Relaxed structures: SiCl4

In SiCl4, every Cl atom was replaced by F or Br. Each began in the structure of SiCl4, and the atoms and the lattice relaxed within its symmetry.

SiCl4 (I-43m), relaxed in rev-vdW-DF2 (Quantum ESPRESSO) (doubtful: two programs disagree under rev-vdW-DF2):
{"group": "I-43m", "cell": {"a": 6.9}, "sites": [["Cl", "8c", 0.1705, 0.1705, 0.8295], ["Si", "2a", 0, 0, 0]]}

SiCl4 (I-43m), relaxed in r2SCAN+D3(BJ) (VASP) (doubtful: two programs disagree under rev-vdW-DF2):
{"group": "I-43m", "cell": {"a": 6.866}, "sites": [["Cl", "8c", 0.1697, 0.1697, 0.8303], ["Si", "2a", 0, 0, 0]]}

SiCl4 (I-43m), relaxed in PBEsol+D3(BJ) (GPAW):
{"group": "I-43m", "cell": {"a": 6.741}, "sites": [["Cl", "8c", 0.1737, 0.1737, 0.8263], ["Si", "2a", 0, 0, 0]]}

SiF4 (I-43m), relaxed in rev-vdW-DF2 (Quantum ESPRESSO) (doubtful: two programs disagree under rev-vdW-DF2):
{"group": "I-43m", "cell": {"a": 5.411}, "sites": [["F", "8c", 0.1688, 0.1688, 0.8312], ["Si", "2a", 0, 0, 0]]}

SiF4 (I-43m), relaxed in r2SCAN+D3(BJ) (VASP) (doubtful: two programs disagree under rev-vdW-DF2):
{"group": "I-43m", "cell": {"a": 5.222}, "sites": [["F", "8c", 0.1733, 0.1733, 0.8267], ["Si", "2a", 0, 0, 0]]}

SiF4 (I-43m), relaxed in PBEsol+D3(BJ) (GPAW):
{"group": "I-43m", "cell": {"a": 5.369}, "sites": [["F", "8c", 0.1703, 0.1703, 0.8297], ["Si", "2a", 0, 0, 0]]}

SiBr4 (I-43m), unstable to distortion according to a learned potential, relaxed in HSE06+D3 (VASP):
{"group": "I-43m", "cell": {"a": 7.615}, "sites": [["Br", "8c", 0.166, 0.166, 0.834], ["Si", "2a", 0, 0, 0]]}

SiBr4 (I-43m), unstable to distortion according to a learned potential, relaxed in rev-vdW-DF2 (Quantum ESPRESSO):
{"group": "I-43m", "cell": {"a": 7.311}, "sites": [["Br", "8c", 0.1749, 0.1749, 0.8251], ["Si", "2a", 0, 0, 0]]}

SiBr4 (I-43m), unstable to distortion according to a learned potential, relaxed in r2SCAN+D3(BJ) (VASP):
{"group": "I-43m", "cell": {"a": 7.309}, "sites": [["Br", "8c", 0.1732, 0.1732, 0.8268], ["Si", "2a", 0, 0, 0]]}

SiBr4 (I-43m), unstable to distortion according to a learned potential, relaxed in PBEsol+D3(BJ) (GPAW):
{"group": "I-43m", "cell": {"a": 7.083}, "sites": [["Br", "8c", 0.1794, 0.1794, 0.8206], ["Si", "2a", 0, 0, 0]]}
